Relaxed structures: Hg5SSeTe3

One point defect at a time was put into Hg5SSeTe3: S-on-Te antisite (site 2 of 3); Hg vacancy (next to 4 Te). The perfect cell has 30 atoms. Its lattice was held, and the atoms relaxed.

Hg5SSeTe3 (Cm), relaxed in r2SCAN (VASP):
{"group": "Cm", "cell": {"a": 7.816, "b": 4.513, "c": 18.594, "beta": 98.11}, "sites": [["Hg", "2a", 0.1026, 0.5, 0.809], ["Hg", "2a", 0.1994, 0, 0.5961], ["Hg", "2a", 0.2944, 0.5, 0.3851], ["Hg", "2a", 0.4033, 0, 0.2095], ["Hg", "2a", 0.4992, 0.5, 0.9983], ["S", "2a", 0.2489, 0.5, 0.2461], ["Se", "2a", 0.4509, 0.5, 0.8533], ["Te", "2a", 0.0522, 0.5, 0.6543], ["Te", "2a", 0.1474, 0, 0.4432], ["Te", "2a", 0.3516, 0, 0.0551]]}

Hg5SSeTe3 (Cm), relaxed in optPBE-vdW (VASP):
{"group": "Cm", "cell": {"a": 7.944, "b": 4.589, "c": 18.917, "beta": 98.11}, "sites": [["Hg", "2a", 0.0008, 0, 0.0016], ["Hg", "2a", 0.0964, 0.5, 0.7904], ["Hg", "2a", 0.206, 0, 0.6152], ["Hg", "2a", 0.3006, 0.5, 0.404], ["Hg", "2a", 0.3976, 0, 0.1912], ["S", "2a", 0.2509, 0, 0.754], ["Se", "2a", 0.049, 0, 0.1465], ["Te", "2a", 0.1482, 0.5, 0.9446], ["Te", "2a", 0.3528, 0.5, 0.5568], ["Te", "2a", 0.4476, 0, 0.3456]]}

A neutral S-on-Te antisite (site 2 of 3) in Hg5SSeTe3 (Cm), 30-atom cell, relaxed in r2SCAN (VASP):
30
Lattice="-0.0004 -7.8167 -0.0018 6.7692 3.9087 -0.0018 -2.2635 1.3068 18.4097" pbc="T T T"
Hg 6.762 -3.904 -0.002
Te -0.002 -5.197 1.044
Te 2.267 -1.309 1.027
Te 4.5 2.6 1.044
Hg 0.001 -5.189 3.91
Hg 2.276 -1.314 3.894
Hg 4.495 2.593 3.91
S 0.002 -2.575 4.608
S 4.538 -2.62 4.605
S 2.231 1.286 4.608
Hg 4.62 -2.667 7.191
Hg -0.002 -2.463 7.194
Hg 2.132 1.233 7.194
S -0.007 0.004 8.088
Te 2.251 -3.908 8.163
Te 4.51 0.005 8.163
Hg -0.005 0.003 10.65
Hg 2.253 -3.906 10.997
Hg 4.509 0.001 10.997
Te -0.003 -5.279 11.976
Te 2.193 -1.266 11.976
Te 4.57 2.643 11.976
Hg -0.017 -5.257 14.838
Hg 2.224 -1.284 14.838
Hg 4.544 2.643 14.838
Se -0.006 -2.63 15.676
Se 4.484 -2.589 15.712
Se 2.275 1.32 15.676
Hg -0.01 -2.606 18.351
Hg 2.252 1.311 18.351

A neutral S-on-Te antisite (site 2 of 3) in Hg5SSeTe3 (Cm), 30-atom cell, relaxed in PBEsol (VASP):
30
Lattice="-0.0009 -7.7467 -0.002 6.7083 3.8741 -0.002 -2.2439 1.2955 18.2514" pbc="T T T"
Te 0.001 -5.155 1.038
Te 2.246 -1.297 1.024
Te 4.465 2.577 1.038
Hg -0.004 -5.144 3.88
Hg 2.248 -1.298 3.868
Hg 4.453 2.575 3.88
S -0.001 -2.554 4.564
S 4.491 -2.593 4.562
S 2.211 1.278 4.564
Hg 4.585 -2.647 7.128
Hg -0.007 -2.436 7.131
Hg 2.107 1.224 7.131
S -0.007 0.004 8.023
Te 2.229 -3.87 8.091
Te 4.466 0.005 8.091
Hg -0.002 0.001 10.565
Hg 2.232 -3.872 10.895
Hg 4.47 0.003 10.895
Te -0.003 -5.233 11.872
Te 2.175 -1.256 11.872
Te 4.53 2.619 11.872
Hg -0.014 -5.193 14.708
Hg 2.21 -1.276 14.707
Hg 4.49 2.608 14.708
Se -0.007 -2.6 15.544
Se 2.248 1.305 15.544
Se 4.448 -2.568 15.567
Hg -0.008 -2.583 18.2
Hg 4.46 -2.575 18.235
Hg 2.233 1.298 18.2

A neutral S-on-Te antisite (site 2 of 3) in Hg5SSeTe3 (Cm), 30-atom cell, relaxed in optPBE-vdW (VASP):
30
Lattice="-0.0019 -7.9477 -0.0021 6.882 3.9756 -0.0021 -2.3021 1.3291 18.7288" pbc="T T T"
Hg 6.874 -3.969 -0.001
Te -0.001 -5.285 1.067
Te 2.306 -1.331 1.05
Te 4.576 2.644 1.067
Hg -0.001 -5.279 3.978
Hg 2.309 -1.333 3.963
Hg 4.571 2.64 3.978
S 4.61 -2.661 4.682
S 0.001 -2.621 4.686
S 2.27 1.309 4.686
Hg 4.687 -2.706 7.31
Hg -0.005 -2.514 7.314
Hg 2.175 1.261 7.314
S -0.008 0.005 8.212
Te 2.286 -3.972 8.312
Te 4.583 0.006 8.312
Hg -0.004 0.003 10.807
Hg 2.288 -3.971 11.195
Hg 4.583 0.004 11.195
Te -0.005 -5.378 12.183
Te 2.221 -1.282 12.183
Te 4.655 2.694 12.183
Hg -0.02 -5.34 15.091
Hg 2.262 -1.306 15.092
Hg 4.614 2.687 15.091
Se -0.008 -2.672 15.951
Se 4.557 -2.631 15.986
Se 2.31 1.343 15.951
Hg -0.011 -2.65 18.672
Hg 2.29 1.335 18.672

A neutral Hg vacancy (next to 4 Te) in Hg5SSeTe3 (Cm), 30-atom cell, spin-polarized, relaxed in r2SCAN (VASP):
29
Lattice="-0.0004 -7.8167 -0.0018 6.7692 3.9087 -0.0018 -2.2635 1.3068 18.4097" pbc="T T T"
Te -0.003 -5.208 1.016
Te 2.254 -1.301 0.995
Te 4.509 2.606 1.016
Hg 0.015 -5.227 3.905
Hg 2.27 -1.31 3.884
Hg 4.535 2.6 3.905
S 0.013 -2.612 4.577
S 4.524 -2.612 4.578
S 2.269 1.294 4.577
Hg 4.58 -2.644 7.18
Hg -0.006 -2.497 7.174
Hg 2.159 1.254 7.174
Te 2.25 -3.91 8.223
Te 4.511 0.006 8.223
Te -0.007 0.004 8.412
Hg 2.245 -3.907 11.26
Hg 4.506 0.01 11.26
Te -0.009 -5.507 11.91
Te 1.995 -1.152 11.911
Te 4.765 2.761 11.91
Hg -0.012 -5.107 14.677
Hg 2.328 -1.344 14.683
Hg 4.417 2.564 14.677
Se -0.01 -2.58 15.645
Se 4.519 -2.609 15.644
Se 2.229 1.299 15.645
Hg -0.013 -2.609 18.289
Hg 4.488 -2.591 18.289
Hg 2.253 1.316 18.289

A neutral Hg vacancy (next to 4 Te) in Hg5SSeTe3 (Cm), 30-atom cell, spin-polarized, relaxed in PBEsol (VASP):
29
Lattice="-0.0009 -7.7467 -0.002 6.7083 3.8741 -0.002 -2.2439 1.2955 18.2514" pbc="T T T"
Te 0.002 -5.162 1.009
Te 2.239 -1.293 0.987
Te 4.472 2.58 1.009
Hg 0.008 -5.169 3.881
Hg 2.247 -1.297 3.862
Hg 4.48 2.577 3.881
S 0.011 -2.582 4.555
S 4.484 -2.589 4.552
S 2.241 1.282 4.555
Hg 4.543 -2.623 7.134
Hg -0.007 -2.467 7.133
Hg 2.133 1.24 7.133
Te 2.229 -3.874 8.164
Te 4.469 0.007 8.164
Te -0.009 0.005 8.403
Hg 2.222 -3.873 11.151
Hg 4.465 0.012 11.151
Te -0.01 -5.5 11.774
Te 1.942 -1.121 11.776
Te 4.758 2.759 11.774
Hg -0.014 -5.109 14.538
Hg 2.267 -1.309 14.546
Hg 4.418 2.566 14.538
Se -0.011 -2.577 15.491
Se 4.46 -2.575 15.495
Se 2.226 1.298 15.491
Hg -0.008 -2.588 18.122
Hg 4.453 -2.571 18.128
Hg 2.237 1.301 18.122

A neutral Hg vacancy (next to 4 Te) in Hg5SSeTe3 (Cm), 30-atom cell, spin-polarized, relaxed in optPBE-vdW (VASP):
29
Lattice="-0.0019 -7.9477 -0.0021 6.882 3.9756 -0.0021 -2.3021 1.3291 18.7288" pbc="T T T"
Te -0.002 -5.295 1.041
Te 2.295 -1.325 1.012
Te 4.585 2.649 1.041
Hg 0.011 -5.311 3.986
Hg 2.305 -1.331 3.957
Hg 4.605 2.646 3.986
S 0.013 -2.651 4.669
S 4.601 -2.656 4.669
S 2.303 1.314 4.669
Hg 4.662 -2.691 7.319
Hg -0.007 -2.522 7.312
Hg 2.181 1.267 7.312
Te 2.286 -3.977 8.373
Te 4.587 0.009 8.373
Te -0.008 0.005 8.62
Hg 2.279 -3.974 11.464
Hg 4.581 0.014 11.464
Te -0.011 -5.645 12.09
Te 1.99 -1.149 12.09
Te 4.884 2.832 12.09
Hg -0.016 -5.2 14.908
Hg 2.359 -1.362 14.916
Hg 4.496 2.614 14.908
Se -0.012 -2.627 15.901
Se 4.588 -2.649 15.904
Se 2.269 1.324 15.901
Hg -0.013 -2.657 18.59
Hg 4.56 -2.633 18.597
Hg 2.295 1.34 18.59
